Relaxed structures: Mg2CdZn2S5

Films of Mg2CdZn2S5 with (11-20) faces were cut to different thicknesses. Each has the bulk's composition, and bare surfaces. Indices refer to the conventional cell of the ordered crystal (R3m). The in-plane lattice was held at the bulk's, and all atoms relaxed.

The (11-20) surface of Mg2CdZn2S5 (R3m), 3.9 Å film, relaxed in PBEsol:
20
Lattice="16.3083 0 0 -0.9463 6.7381 0 0 0 14.9643" pbc="T T F"
S 5.292 2.09 6.275
S 14.421 5.539 6.274
S 1.948 3.861 6.488
S 7.744 5.892 6.559
S 11.449 3.063 6.701
Zn 3.253 2.106 7.135
Zn 12.429 5.117 7.111
Cd -0.373 3.788 7.156
Mg 9.909 1.075 7.408
Mg 6.267 3.967 7.44
Mg 6.74 0.598 7.524
Mg 9.436 4.444 7.556
Cd 0.1 0.419 7.808
Zn 2.779 5.475 7.829
Zn 12.902 1.748 7.854
S 10.976 6.432 8.263
S 8.218 2.523 8.405
S 2.421 0.492 8.476
S 14.894 2.17 8.69
S 4.819 5.459 8.689

The (11-20) surface of Mg2CdZn2S5 (R3m), 5.9 Å film, relaxed in PBEsol:
30
Lattice="16.3083 0 0 -0.9463 6.7381 0 0 0 16.9285" pbc="T T F"
S 14.5 5.602 6.277
S 5.316 1.979 6.369
S 7.982 6.694 6.364
S 11.921 2.718 6.462
S 2.057 3.776 6.469
Mg 6.592 0.018 6.743
Mg 9.627 2.181 6.745
Cd -0.364 3.693 6.754
Zn 3.159 1.872 6.973
Zn 12.501 4.828 6.954
S 2.39 0.286 8.464
Zn 12.681 1.797 8.464
S 15.002 2.14 8.464
Mg 5.966 3.067 8.464
S 8.41 3.369 8.464
Zn 2.539 4.894 8.464
S 4.861 5.259 8.464
Mg 8.844 5.783 8.464
S 11.335 6.154 8.464
Cd 15.189 6.657 8.464
Zn 3.159 1.872 9.956
Zn 12.501 4.828 9.975
Mg 6.592 0.018 10.185
Mg 9.627 2.181 10.183
Cd -0.364 3.693 10.174
S 11.921 2.718 10.467
S 2.057 3.776 10.46
S 5.316 1.979 10.559
S 7.982 6.694 10.565
S 14.5 5.602 10.651

The (11-20) surface of Mg2CdZn2S5 (R3m), 7.9 Å film, relaxed in PBEsol:
40
Lattice="16.3083 0 0 -0.9463 6.7381 0 0 0 18.8928" pbc="T T F"
S 14.503 5.535 6.191
S 8.913 0 6.315
S 5.31 1.996 6.312
S 11.941 2.736 6.488
S 2.049 3.753 6.503
Mg 6.607 0.091 6.858
Mg 9.668 2.175 6.852
Cd -0.365 3.682 6.866
Zn 12.546 4.829 7.05
Zn 3.2 1.89 7.061
Cd 15.292 6.696 8.238
Mg 5.993 3.153 8.314
Mg 8.904 5.777 8.313
Zn 12.721 1.753 8.411
Zn 2.549 4.93 8.414
S 2.437 0.313 8.517
S 15.022 2.109 8.534
S 8.428 3.397 8.508
S 4.86 5.3 8.535
S 11.355 6.143 8.507
S 8.901 0.028 10.385
S 5.333 1.931 10.358
S 11.828 2.774 10.386
S 1.964 3.682 10.376
S 14.549 5.478 10.358
Zn 3.022 1.561 10.479
Zn 12.247 5.122 10.482
Mg 9.377 2.408 10.58
Mg 5.52 6.522 10.579
Cd 15.766 3.327 10.654
Zn 13.019 1.459 11.843
Zn 2.727 5.259 11.832
Cd 0.109 0.313 12.027
Mg 6.134 3.46 12.035
Mg 9.195 5.544 12.041
S 2.522 0.384 12.39
S 11.468 6.105 12.404
S 8.44 3.369 12.577
S 4.837 5.365 12.581
S 14.976 2.166 12.702
